Relaxed structures: Ti6AlInC2

Biaxial strain was applied to Ti6AlInC2 in the (100) plane. Positive strain is tensile. Indices refer to the conventional cell of the ordered crystal (Pmma). On the cubic axes of the simpler crystal in which In and Al aren't told apart, (100) is of the type {110}. The atoms and the rest of the lattice relaxed, so that the only stress is the imposed one.

Ti6AlInC2 (Pmma), relaxed in PBEsol (GPAW):
{"group": "Pmma", "cell": {"a": 5.893, "b": 4.17, "c": 11.802}, "sites": [["Al", "2e", 0.25, 0, 0.8753], ["C", "2f", 0.25, 0.5, 0.125], ["C", "2f", 0.25, 0.5, 0.6249], ["In", "2e", 0.25, 0, 0.3742], ["Ti", "2b", 0, 0.5, 0], ["Ti", "2d", 0, 0.5, 0.5], ["Ti", "2e", 0.25, 0, 0.1201], ["Ti", "2e", 0.25, 0, 0.6303], ["Ti", "4j", 0.0057, 0.5, 0.754]]}

Ti6AlInC2 (Pmma), -1.5% biaxial strain in the (100) plane, relaxed in PBEsol (GPAW):
{"group": "Pmma", "cell": {"a": 5.953, "b": 4.107, "c": 11.624}, "sites": [["Al", "2e", 0.25, 0, 0.8754], ["C", "2f", 0.25, 0.5, 0.1252], ["C", "2f", 0.25, 0.5, 0.6247], ["In", "2e", 0.25, 0, 0.3741], ["Ti", "2b", 0, 0.5, 0], ["Ti", "2d", 0, 0.5, 0.5], ["Ti", "2e", 0.25, 0, 0.1202], ["Ti", "2e", 0.25, 0, 0.6301], ["Ti", "4j", 0.0059, 0.5, 0.754]]}

Ti6AlInC2 (Pmma), +1.5% biaxial strain in the (100) plane, relaxed in PBEsol (GPAW):
{"group": "Pmma", "cell": {"a": 5.842, "b": 4.233, "c": 11.978}, "sites": [["Al", "2e", 0.25, 0, 0.8753], ["C", "2f", 0.25, 0.5, 0.1248], ["C", "2f", 0.25, 0.5, 0.6251], ["In", "2e", 0.25, 0, 0.3743], ["Ti", "2b", 0, 0.5, 0], ["Ti", "2d", 0, 0.5, 0.5], ["Ti", "2e", 0.25, 0, 0.1199], ["Ti", "2e", 0.25, 0, 0.6306], ["Ti", "4j", 0.0054, 0.5, 0.754]]}

Ti6AlInC2 (Pmma), +3% biaxial strain in the (100) plane, relaxed in PBEsol (GPAW):
{"group": "Pmma", "cell": {"a": 5.794, "b": 4.295, "c": 12.155}, "sites": [["Al", "2e", 0.25, 0, 0.8752], ["C", "2f", 0.25, 0.5, 0.1247], ["C", "2f", 0.25, 0.5, 0.6252], ["In", "2e", 0.25, 0, 0.3744], ["Ti", "2b", 0, 0.5, 0], ["Ti", "2d", 0, 0.5, 0.5], ["Ti", "2e", 0.25, 0, 0.1197], ["Ti", "2e", 0.25, 0, 0.6308], ["Ti", "4j", 0.0051, 0.5, 0.7541]]}

Ti6AlInC2 (Pmma), +3% biaxial strain in the (100) plane, other dimensions held, relaxed in PBEsol (GPAW):
{"group": "Pmma", "cell": {"a": 5.893, "b": 4.295, "c": 12.155}, "sites": [["Al", "2e", 0.25, 0, 0.8752], ["C", "2f", 0.25, 0.5, 0.1247], ["C", "2f", 0.25, 0.5, 0.6252], ["In", "2e", 0.25, 0, 0.3744], ["Ti", "2b", 0, 0.5, 0], ["Ti", "2d", 0, 0.5, 0.5], ["Ti", "2e", 0.25, 0, 0.1198], ["Ti", "2e", 0.25, 0, 0.6307], ["Ti", "4j", 0.0052, 0.5, 0.7541]]}
